Relaxed structures: Zr2VC

Films of Zr2VC with (11-20) faces were cut to different thicknesses. Each has the bulk's composition, and bare surfaces. Indices refer to the conventional cell of the ordered crystal (P63/mmc). The in-plane lattice was held at the bulk's, and all atoms relaxed.

Zr2VC (P63/mmc), spin-polarized, relaxed in r2SCAN+D3(BJ)-ATM:
{"group": "P6_3/mmc", "cell": {"a": 3.265, "c": 14.299}, "sites": [["C", "2a", 0, 0, 0], ["V", "2d", "1/3", "2/3", 0.75], ["Zr", "4f", "1/3", "2/3", 0.0929]]}

The (11-20) surface of Zr2VC (P63/mmc), 4.8 Å film, spin-polarized, relaxed in r2SCAN (doubtful):
24
Lattice="14.3764 0 0 0 5.674 0 0 0 16.2049" pbc="T T F"
Zr 8.413 1.054 6.494
Zr 13.152 1.054 6.494
Zr 1.225 4.62 6.494
Zr 5.964 4.62 6.494
C 0 2.837 6.563
C 7.188 2.837 6.563
V 3.594 0.704 7.069
V 10.782 4.97 7.069
C 0 0 8.102
C 7.188 0 8.102
V 10.782 1.801 8.102
Zr 1.304 1.907 8.102
Zr 5.884 1.907 8.102
Zr 8.492 3.767 8.102
Zr 13.073 3.767 8.102
V 3.594 3.873 8.102
V 3.594 0.704 9.135
V 10.782 4.97 9.135
C 0 2.837 9.642
C 7.188 2.837 9.642
Zr 8.413 1.054 9.711
Zr 13.152 1.054 9.711
Zr 1.225 4.62 9.711
Zr 5.964 4.62 9.711

The (11-20) surface of Zr2VC (P63/mmc), 4.8 Å film, spin-polarized, relaxed in PBEsol:
24
Lattice="14.3083 0 0 0 5.551 0 0 0 16.2049" pbc="T T F"
Zr 8.414 1.034 6.521
Zr 13.048 1.034 6.521
Zr 1.26 4.517 6.521
Zr 5.894 4.517 6.521
C 0 2.776 6.56
C 7.154 2.776 6.56
V 3.577 0.663 7.114
V 10.731 4.888 7.114
C 0 0 8.102
C 7.154 0 8.102
V 10.731 1.716 8.102
Zr 1.299 1.872 8.102
Zr 5.856 1.872 8.102
Zr 8.453 3.68 8.102
Zr 13.01 3.68 8.102
V 3.577 3.835 8.102
V 3.577 0.663 9.091
V 10.731 4.888 9.091
C 0 2.776 9.645
C 7.154 2.776 9.645
Zr 8.414 1.034 9.683
Zr 13.048 1.034 9.683
Zr 1.26 4.517 9.683
Zr 5.894 4.517 9.683

The (11-20) surface of Zr2VC (P63/mmc), 4.8 Å film, spin-polarized, relaxed in r2SCAN+D3(BJ)-ATM (doubtful):
24
Lattice="14.2952 0 0 0 5.655 0 0 0 16.2049" pbc="T T F"
Zr 8.375 1.048 6.492
Zr 13.068 1.048 6.492
Zr 1.228 4.607 6.492
Zr 5.92 4.607 6.492
C 0 2.827 6.559
C 7.148 2.827 6.559
V 3.574 0.717 7.069
V 10.721 4.938 7.069
C 0 0 8.102
C 7.148 0 8.102
V 10.721 1.794 8.102
Zr 1.299 1.902 8.102
Zr 5.849 1.902 8.102
Zr 8.446 3.753 8.102
Zr 12.996 3.753 8.102
V 3.574 3.861 8.102
V 3.574 0.717 9.136
V 10.721 4.938 9.136
C 0 2.827 9.645
C 7.148 2.827 9.645
Zr 8.375 1.048 9.712
Zr 13.068 1.048 9.712
Zr 1.228 4.607 9.712
Zr 5.92 4.607 9.712

The (11-20) surface of Zr2VC (P63/mmc), 6.4 Å film, spin-polarized, relaxed in r2SCAN (doubtful):
32
Lattice="14.3764 0 0 0 5.674 0 0 0 17.8073" pbc="T T F"
Zr 8.406 1.114 6.419
Zr 13.158 1.114 6.419
Zr 1.218 4.56 6.419
Zr 5.97 4.56 6.419
C 0 2.837 6.58
C 7.188 2.837 6.58
V 3.594 0.442 7.237
V 10.782 5.232 7.237
C 0 0 7.946
C 7.188 0 7.946
V 10.782 1.929 8.087
V 3.594 3.745 8.087
Zr 1.311 1.931 8.176
Zr 5.877 1.931 8.176
Zr 8.499 3.743 8.176
Zr 13.065 3.743 8.176
Zr 8.499 0.906 9.632
Zr 13.065 0.906 9.632
Zr 1.311 4.768 9.632
Zr 5.877 4.768 9.632
V 3.594 0.908 9.721
V 10.782 4.766 9.721
C 0 2.837 9.861
C 7.188 2.837 9.861
V 10.782 2.395 10.57
V 3.594 3.279 10.57
C 0 0 11.227
C 7.188 0 11.227
Zr 1.218 1.723 11.388
Zr 5.97 1.723 11.388
Zr 8.406 3.951 11.388
Zr 13.158 3.951 11.388

The (11-20) surface of Zr2VC (P63/mmc), 6.4 Å film, spin-polarized, relaxed in PBEsol:
32
Lattice="14.3083 0 0 0 5.551 0 0 0 17.8073" pbc="T T F"
Zr 8.412 1.065 6.494
Zr 13.05 1.065 6.494
C 0 2.776 6.528
C 7.154 2.776 6.528
Zr 1.258 4.486 6.494
Zr 5.896 4.486 6.494
V 3.577 0.366 7.543
V 10.731 5.185 7.543
C 0 0 7.963
C 7.154 0 7.963
Zr 1.268 1.882 8.151
Zr 5.886 1.882 8.151
Zr 8.422 3.669 8.151
Zr 13.04 3.669 8.151
V 10.731 1.925 8.35
V 3.577 3.626 8.35
V 3.577 0.85 9.457
V 10.731 4.701 9.457
Zr 8.422 0.893 9.657
Zr 13.04 0.893 9.657
Zr 1.268 4.658 9.657
Zr 5.886 4.658 9.657
C 0 2.776 9.844
C 7.154 2.776 9.844
V 10.731 2.41 10.264
V 3.577 3.141 10.264
C 0 0 11.279
C 7.154 0 11.279
Zr 1.258 1.71 11.313
Zr 5.896 1.71 11.313
Zr 8.412 3.841 11.313
Zr 13.05 3.841 11.313

The (11-20) surface of Zr2VC (P63/mmc), 6.4 Å film, spin-polarized, relaxed in r2SCAN+D3(BJ)-ATM (doubtful):
32
Lattice="14.2952 0 0 0 5.655 0 0 0 17.8073" pbc="T T F"
Zr 8.365 1.108 6.416
Zr 13.077 1.108 6.416
Zr 1.218 4.547 6.416
Zr 5.93 4.547 6.416
C 0 2.827 6.579
C 7.148 2.827 6.579
V 3.574 0.446 7.242
V 10.721 5.209 7.242
C 0 0 7.946
C 7.148 0 7.946
V 10.721 1.92 8.08
V 3.574 3.735 8.08
Zr 1.308 1.925 8.176
Zr 5.84 1.925 8.176
Zr 8.455 3.73 8.176
Zr 12.988 3.73 8.176
Zr 8.455 0.903 9.631
Zr 12.988 0.903 9.631
Zr 1.308 4.752 9.631
Zr 5.84 4.752 9.631
V 3.574 0.908 9.727
V 10.721 4.747 9.727
C 0 2.827 9.861
C 7.148 2.827 9.861
V 10.721 2.381 10.565
V 3.574 3.274 10.565
C 0 0 11.228
C 7.148 0 11.228
Zr 1.218 1.719 11.391
Zr 5.93 1.719 11.391
Zr 8.365 3.936 11.391
Zr 13.077 3.936 11.391
